Relaxed structures: C6HBr2N3O6

In C6HBr2N3O6 at 1.5 GPa, every Br atom was replaced by F, Cl or I. Each began in the structure of C6HBr2N3O6, and the atoms and the lattice relaxed at 1.5 GPa within its symmetry.

C6HBr2N3O6 (C2), at 1.5 GPa, relaxed in HSE06+D3 (VASP):
{"group": "C2", "cell": {"a": 9.993, "b": 7.892, "c": 6.119, "beta": 101.16}, "sites": [["Br", "4c", 0.1692, 0.9933, 0.1898], ["C", "2b", 0, 0.041, 0.5], ["C", "2b", 0, 0.3859, 0.5], ["C", "4c", 0.0682, 0.2992, 0.3597], ["C", "4c", 0.0712, 0.1224, 0.3571], ["H", "2b", 0, 0.5227, 0.5], ["N", "2b", 0, 0.8551, 0.5], ["N", "4c", 0.1332, 0.4025, 0.2134], ["O", "4c", 0.0841, 0.785, 0.6414], ["O", "4c", 0.1488, 0.3395, 0.0374], ["O", "4c", 0.1659, 0.5467, 0.2726]]}

C6HF2N3O6 (C2), at 1.5 GPa, relaxed in HSE06+D3 (VASP):
{"group": "C2", "cell": {"a": 9.365, "b": 7.802, "c": 5.72, "beta": 98.32}, "sites": [["C", "2b", 0, 0.0338, 0.5], ["C", "2b", 0, 0.385, 0.5], ["C", "4c", 0.0738, 0.12, 0.3437], ["C", "4c", 0.076, 0.2978, 0.3493], ["F", "4c", 0.1432, 0.0297, 0.2024], ["H", "2b", 0, 0.5231, 0.5], ["N", "2b", 0, 0.8472, 0.5], ["N", "4c", 0.1503, 0.3979, 0.1909], ["O", "4c", 0.0616, 0.7763, 0.676], ["O", "4c", 0.1656, 0.3333, 0.0022], ["O", "4c", 0.1902, 0.5414, 0.2563]]}

C6HF2N3O6 (C2), at 1.5 GPa, relaxed in rVV10 (our DFT code):
{"group": "C2", "cell": {"a": 9.102, "b": 7.833, "c": 5.762, "beta": 99.04}, "sites": [["C", "2b", 0, 0.0328, 0.5], ["C", "2b", 0, 0.3861, 0.5], ["C", "4c", 0.0736, 0.1198, 0.3413], ["C", "4c", 0.0766, 0.2984, 0.3477], ["F", "4c", 0.1434, 0.0292, 0.1966], ["H", "2b", 0, 0.5246, 0.5], ["N", "2b", 0, 0.845, 0.5], ["N", "4c", 0.152, 0.3988, 0.1869], ["O", "4c", 0.0579, 0.7731, 0.6832], ["O", "4c", 0.1669, 0.3325, 0.997], ["O", "4c", 0.1937, 0.545, 0.2508]]}

C6HF2N3O6 (C2), at 1.5 GPa, relaxed in r2SCAN+D3(BJ) (our DFT code):
{"group": "C2", "cell": {"a": 8.926, "b": 7.812, "c": 5.864, "beta": 98.16}, "sites": [["C", "2b", 0, 0.0335, 0.5], ["C", "2b", 0, 0.3853, 0.5], ["C", "4c", 0.0718, 0.1199, 0.3397], ["C", "4c", 0.0752, 0.2979, 0.3467], ["F", "4c", 0.1396, 0.0303, 0.1959], ["H", "2b", 0, 0.5233, 0.5], ["N", "2b", 0, 0.8466, 0.5], ["N", "4c", 0.15, 0.3981, 0.1867], ["O", "4c", 0.0607, 0.7757, 0.6742], ["O", "4c", 0.1655, 0.3319, 0.0033], ["O", "4c", 0.1904, 0.5429, 0.2469]]}

C6HCl2N3O6 (C2), at 1.5 GPa, relaxed in HSE06+D3 (VASP):
{"group": "C2", "cell": {"a": 9.826, "b": 7.817, "c": 6.004, "beta": 101.02}, "sites": [["C", "2b", 0, 0.0383, 0.5], ["C", "2b", 0, 0.386, 0.5], ["C", "4c", 0.0703, 0.299, 0.3578], ["C", "4c", 0.0727, 0.1204, 0.3544], ["Cl", "4c", 0.1612, 0.0014, 0.1972], ["H", "2b", 0, 0.5239, 0.5], ["N", "2b", 0, 0.8511, 0.5], ["N", "4c", 0.1367, 0.4027, 0.2085], ["O", "4c", 0.0833, 0.7804, 0.6471], ["O", "4c", 0.1525, 0.3389, 0.0296], ["O", "4c", 0.1698, 0.5485, 0.2685]]}

C6HCl2N3O6 (C2), at 1.5 GPa, relaxed in rVV10 (our DFT code):
{"group": "C2", "cell": {"a": 9.763, "b": 7.816, "c": 5.926, "beta": 102.42}, "sites": [["C", "2b", 0, 0.0371, 0.5], ["C", "2b", 0, 0.3879, 0.5], ["C", "4c", 0.0711, 0.3001, 0.3572], ["C", "4c", 0.0733, 0.12, 0.3537], ["Cl", "4c", 0.164, 0.9992, 0.1945], ["H", "2b", 0, 0.5266, 0.5], ["N", "2b", 0, 0.8476, 0.5], ["N", "4c", 0.1378, 0.4046, 0.2047], ["O", "4c", 0.0839, 0.7758, 0.6574], ["O", "4c", 0.1534, 0.338, 0.0214], ["O", "4c", 0.1715, 0.5537, 0.2644]]}

C6HI2N3O6 (C2), at 1.5 GPa, relaxed in HSE06+D3 (VASP):
{"group": "C2", "cell": {"a": 10.33, "b": 8.02, "c": 6.278, "beta": 101.26}, "sites": [["C", "2b", 0, 0.0453, 0.5], ["C", "2b", 0, 0.3851, 0.5], ["C", "4c", 0.0649, 0.2989, 0.3625], ["C", "4c", 0.0689, 0.1246, 0.3595], ["H", "2b", 0, 0.5198, 0.5], ["I", "4c", 0.1774, 0.9855, 0.1798], ["N", "2b", 0, 0.8618, 0.5], ["N", "4c", 0.1279, 0.4012, 0.2214], ["O", "4c", 0.0833, 0.7926, 0.635], ["O", "4c", 0.1429, 0.3397, 0.0489], ["O", "4c", 0.1606, 0.5424, 0.2801]]}

C6HI2N3O6 (C2), at 1.5 GPa, relaxed in rVV10 (our DFT code):
{"group": "C2", "cell": {"a": 10.234, "b": 8.009, "c": 6.211, "beta": 102.84}, "sites": [["C", "2b", 0, 0.0446, 0.5], ["C", "2b", 0, 0.388, 0.5], ["C", "4c", 0.0646, 0.3006, 0.3605], ["C", "4c", 0.0685, 0.1246, 0.3578], ["H", "2b", 0, 0.5237, 0.5], ["I", "4c", 0.1801, 0.983, 0.1754], ["N", "2b", 0, 0.8584, 0.5], ["N", "4c", 0.1283, 0.4029, 0.2178], ["O", "4c", 0.0862, 0.7877, 0.6421], ["O", "4c", 0.1439, 0.3373, 0.042], ["O", "4c", 0.1626, 0.5475, 0.2758]]}

C6HI2N3O6 (C2), at 1.5 GPa, relaxed in r2SCAN+D3(BJ) (our DFT code):
{"group": "C2", "cell": {"a": 10.235, "b": 8.026, "c": 6.215, "beta": 102.35}, "sites": [["C", "2b", 0, 0.0454, 0.5], ["C", "2b", 0, 0.3859, 0.5], ["C", "4c", 0.0647, 0.2995, 0.3615], ["C", "4c", 0.0688, 0.1249, 0.3587], ["H", "2b", 0, 0.5206, 0.5], ["I", "4c", 0.1792, 0.9848, 0.1793], ["N", "2b", 0, 0.861, 0.5], ["N", "4c", 0.1273, 0.4015, 0.2184], ["O", "4c", 0.0861, 0.792, 0.6363], ["O", "4c", 0.1421, 0.3381, 0.0449], ["O", "4c", 0.1596, 0.5437, 0.2757]]}
